Relaxed structures: Hf2Pt2Co2ZnGa

A uniaxial stress strained Hf2Pt2Co2ZnGa along [110]. Positive strain is tensile. Indices refer to the conventional cell of the ordered crystal (P-4m2). On the cubic axes of the simpler crystal in which Zn and Ga aren't told apart, [110] is of the type <100>. The atoms and the rest of the lattice relaxed, so that the only stress is the imposed one.

Hf2Pt2Co2ZnGa (P-4m2), spin-polarized, relaxed in PBEsol (VASP):
{"group": "P-4m2", "cell": {"a": 4.396, "c": 6.104}, "sites": [["Co", "2g", 0, 0.5, 0.2517], ["Ga", "1d", 0, 0, 0.5], ["Hf", "1a", 0, 0, 0], ["Hf", "1c", 0.5, 0.5, 0.5], ["Pt", "2g", 0, 0.5, 0.7499], ["Zn", "1b", 0.5, 0.5, 0]]}

Hf2Pt2Co2ZnGa (P-4m2), +0.75% uniaxial strain along [110], spin-polarized, relaxed in PBEsol (VASP):
{"group": "C222", "cell": {"a": 6.148, "b": 6.263, "c": 6.118}, "sites": [["Co", "4k", 0.25, 0.25, 0.7482], ["Ga", "2d", 0, 0, 0.5], ["Hf", "2a", 0, 0, 0], ["Hf", "2c", 0, 0.5, 0.5], ["Pt", "4k", 0.25, 0.25, 0.2501], ["Zn", "2b", 0, 0.5, 0]]}

Hf2Pt2Co2ZnGa (P-4m2), +1.5% uniaxial strain along [110], spin-polarized, relaxed in PBEsol (VASP):
{"group": "C222", "cell": {"a": 6.111, "b": 6.31, "c": 6.098}, "sites": [["Co", "4k", 0.25, 0.25, 0.748], ["Ga", "2d", 0, 0, 0.5], ["Hf", "2a", 0, 0, 0], ["Hf", "2c", 0, 0.5, 0.5], ["Pt", "4k", 0.25, 0.25, 0.25], ["Zn", "2b", 0, 0.5, 0]]}

Hf2Pt2Co2ZnGa (P-4m2), +2.25% uniaxial strain along [110], spin-polarized, relaxed in PBEsol (VASP):
{"group": "C222", "cell": {"a": 6.078, "b": 6.357, "c": 6.076}, "sites": [["Co", "4k", 0.25, 0.25, 0.7479], ["Ga", "2d", 0, 0, 0.5], ["Hf", "2a", 0, 0, 0], ["Hf", "2c", 0, 0.5, 0.5], ["Pt", "4k", 0.25, 0.25, 0.25], ["Zn", "2b", 0, 0.5, 0]]}

Hf2Pt2Co2ZnGa (P-4m2), +2.25% uniaxial strain along [110], other dimensions held, spin-polarized, relaxed in PBEsol (VASP):
{"group": "C222", "cell": {"a": 6.217, "b": 6.357, "c": 6.104}, "sites": [["Co", "4k", 0.25, 0.25, 0.7482], ["Ga", "2d", 0, 0, 0.5], ["Hf", "2a", 0, 0, 0], ["Hf", "2c", 0, 0.5, 0.5], ["Pt", "4k", 0.25, 0.25, 0.2502], ["Zn", "2b", 0, 0.5, 0]]}
